Trigonal Sc3LuO6 from first principles

This crystal was modelled from La3LuO6 (P3m1; itself made from La2O3 by substitution) by replacing La by Sc.

Method
Our DFT code relaxed the cell in HSE06, with our DFT code's soft PAW datasets, plane waves to 420 eV, Gaussian smearing of 0.02 eV. A copy was also relaxed with r2SCAN (our DFT code) and the machine-learned potential MACE-MPA-0.

Computing times, on virtual CPUs of a shared AMD EPYC server
Method | k-points | One run
HSE06 (our DFT code) | 7×7×2 | 49 s on 2 CPUs
HSE06 (VASP) | 5×5×2 | not given
r2SCAN (our DFT code) | 7×7×2 | 17 s on 1 CPU
LAK (VASP) | 7×7×2 | not given
DD-RSH-CAM (VASP) | 4×4×1 | not given
HSE06+BSE (VASP) | 7×7×2 | not given
MACE-MPA-0 | n/a | under 1 s on 1 CPU
One run is the wall time to compute the 10-atom cell from scratch, at fixed geometry with those k-points, plus any analysis of its bands, orbitals and charges, which differs between methods. One run of DD-RSH-CAM (VASP) leaves out the run for its permittivity. Semilocal runs correct the energies, forces and stresses of HSE06 (VASP) for a coarse k-mesh, and a single run's time leaves them out. The time of a method with +BSE in its name includes its semilocal bands and screening, but not the run whose gap it borrows.

A machine-learned potential finds that this structure, once disturbed, distorts and gains at least 20 meV per atom.

Properties
Band gap (eV): HSE06 gives 5.16, r2SCAN gives 3.92
Formation energy (eV/atom): HSE06 gives −3.596, r2SCAN gives −3.742, MACE-MPA-0 gives −3.618
Volume per atom (Å³): HSE06 gives 11.43, r2SCAN gives 11.42, MACE-MPA-0 gives 11.61
Harmonic-mean electron mass (m_e): r2SCAN gives 1.096

In HSE06 the gap is indirect; the valence edge is mainly O p. The hybrid DD-RSH-CAM in the program VASP disagrees on the band gap, giving 6.69 eV. Excitons were added by the Bethe-Salpeter equation (HSE06+BSE, in VASP), on PBEsol bands moved rigidly to the gap of HSE06. The equation's k-mesh and limited bands can put its refractive index 5% off, or 10% near the absorption edge. HSE06's gap is often 1 to 3 eV too narrow in a wide-gap crystal, and about 1 eV in a thin film, which puts the excitons too low by as much, and an index up to 15% too high. In HSE06+BSE, the mean refractive index at 589 nm is 2.23.

Stability
At 0 K, PBEsol in our DFT code finds almost no stiffness against one strain.

Structure
data_Sc3LuO6
_symmetry_space_group_name_H-M 'P3m1'
_symmetry_Int_Tables_number 156
_cell_length_a 3.418
_cell_length_b 3.418
_cell_length_c 11.295
_cell_angle_alpha 90
_cell_angle_beta 90
_cell_angle_gamma 120
loop_
_atom_site_label
_atom_site_fract_x
_atom_site_fract_y
_atom_site_fract_z
O1 0.6667 0.3333 0.1757
O2 0.3333 0.6667 0.3212
O3 0 0 0.0065
O4 0.6667 0.3333 0.6845
O5 0.3333 0.6667 0.8342
O6 0 0 0.4944
Sc1 0.6667 0.3333 0.3646
Sc2 0.3333 0.6667 0.1223
Sc3 0.6667 0.3333 0.8774
Lu1 0.3333 0.6667 0.6192